Relaxed structures: CuAlO2

In CuAlO2, every Al atom was replaced by Sc, Rh or In. Each began in the structure of CuAlO2, and the atoms and the lattice relaxed within its symmetry.

CuRhO2 (R-3m), relaxed in PBE (CP2K):
{"group": "R-3m", "cell": {"a": 3.129, "c": 17.248}, "sites": [["Cu", "3a", 0, 0, 0], ["O", "6c", 0, 0, 0.108], ["Rh", "3b", 0, 0, 0.5]]}

CuRhO2 (R-3m), held on the lattice of CuAlO2, relaxed in PBE (CP2K):
{"group": "R-3m", "cell": {"a": 2.878, "c": 17.161}, "sites": [["Cu", "3a", 0, 0, 0], ["O", "6c", 0, 0, 0.1038], ["Rh", "3b", 0, 0, 0.5]]}
